Relaxed structures: HfTiSe4

In HfTiSe4, one Ti atom in 4 was replaced by V, Sb or Ta. All runs used one cell of 24 atoms, in which the atoms and the lattice relaxed.

HfTiSe4 (P2/m), relaxed in rVV10:
{"group": "P2/m", "cell": {"a": 6.125, "b": 3.695, "c": 6.402, "beta": 90.05}, "sites": [["Hf", "1a", 0, 0, 0], ["Se", "2m", 0.2521, 0, 0.343], ["Se", "2n", 0.2596, 0.5, 0.824], ["Ti", "1f", 0, 0.5, 0.5]]}

V substituting for Ti in HfTiSe4 (P2/m), 1 in 4, spin-polarized, relaxed in r2SCAN+D3(BJ):
{"group": "C2/m", "cell": {"a": 12.168, "b": 14.573, "c": 8.759, "beta": 133.98}, "sites": [["Hf", "8j", 0.2487, 0.1243, 0.996], ["Se", "4i", 0.2092, 0.5, 0.1768], ["Se", "4i", 0.2094, 0, 0.175], ["Se", "8j", 0.046, 0.3751, 0.3432], ["Se", "8j", 0.0462, 0.1251, 0.3434], ["Se", "8j", 0.2098, 0.2497, 0.1762], ["Ti", "2d", 0, 0.5, 0.5], ["Ti", "4h", 0, 0.249, 0.5], ["V", "2c", 0, 0, 0.5]]}

V substituting for Ti in HfTiSe4 (P2/m), 1 in 4, spin-polarized, relaxed in rVV10:
{"group": "C2/m", "cell": {"a": 12.228, "b": 14.712, "c": 8.833, "beta": 133.8}, "sites": [["Hf", "8j", 0.2487, 0.1244, 0.9962], ["Se", "4i", 0.2072, 0, 0.1751], ["Se", "4i", 0.2087, 0.5, 0.1792], ["Se", "8j", 0.0476, 0.3749, 0.3427], ["Se", "8j", 0.0488, 0.1239, 0.3448], ["Se", "8j", 0.2075, 0.2497, 0.1761], ["Ti", "2d", 0, 0.5, 0.5], ["Ti", "4h", 0, 0.2489, 0.5], ["V", "2c", 0, 0, 0.5]]}

Sb substituting for Ti in HfTiSe4 (P2/m), 1 in 4, relaxed in r2SCAN+D3(BJ):
{"group": "C2/m", "cell": {"a": 12.182, "b": 14.826, "c": 8.847, "beta": 133.47}, "sites": [["Hf", "8j", 0.2471, 0.3738, 0.9938], ["Sb", "2c", 0, 0, 0.5], ["Se", "4i", 0.1949, 0.5, 0.1515], ["Se", "4i", 0.2119, 0, 0.1767], ["Se", "8j", 0.0412, 0.1342, 0.3314], ["Se", "8j", 0.0472, 0.3765, 0.3458], ["Se", "8j", 0.2117, 0.2509, 0.1772], ["Ti", "2d", 0, 0.5, 0.5], ["Ti", "4h", 0, 0.255, 0.5]]}

Sb substituting for Ti in HfTiSe4 (P2/m), 1 in 4, relaxed in rVV10:
{"group": "C2/m", "cell": {"a": 12.123, "b": 15.093, "c": 8.881, "beta": 132.78}, "sites": [["Hf", "8j", 0.2481, 0.1257, 0.9951], ["Sb", "2d", 0, 0.5, 0.5], ["Se", "4i", 0.1875, 0, 0.143], ["Se", "4i", 0.2091, 0.5, 0.1779], ["Se", "8j", 0.0423, 0.3626, 0.3251], ["Se", "8j", 0.0493, 0.1234, 0.3472], ["Se", "8j", 0.2104, 0.2479, 0.1791], ["Ti", "2c", 0, 0, 0.5], ["Ti", "4h", 0, 0.2464, 0.5]]}

Ta substituting for Ti in HfTiSe4 (P2/m), 1 in 4, relaxed in r2SCAN+D3(BJ):
{"group": "C2/m", "cell": {"a": 12.278, "b": 14.564, "c": 8.8, "beta": 134.13}, "sites": [["Hf", "8j", 0.2475, 0.1256, 0.9964], ["Se", "4i", 0.0343, 0, 0.8244], ["Se", "4i", 0.0345, 0.5, 0.826], ["Se", "8j", 0.0345, 0.2504, 0.8244], ["Se", "8j", 0.2033, 0.125, 0.6578], ["Se", "8j", 0.2043, 0.3749, 0.6578], ["Ta", "2d", 0, 0.5, 0.5], ["Ti", "2c", 0, 0, 0.5], ["Ti", "4h", 0, 0.2485, 0.5]]}

Ta substituting for Ti in HfTiSe4 (P2/m), 1 in 4, relaxed in rVV10:
{"group": "C2/m", "cell": {"a": 12.32, "b": 14.742, "c": 8.872, "beta": 133.89}, "sites": [["Hf", "8j", 0.2474, 0.3744, 0.9964], ["Se", "4i", 0.0321, 0.5, 0.8242], ["Se", "4i", 0.0324, 0, 0.8262], ["Se", "8j", 0.0324, 0.2496, 0.8243], ["Se", "8j", 0.2053, 0.3751, 0.6579], ["Se", "8j", 0.2064, 0.1253, 0.6578], ["Ta", "2c", 0, 0, 0.5], ["Ti", "2d", 0, 0.5, 0.5], ["Ti", "4h", 0, 0.2516, 0.5]]}
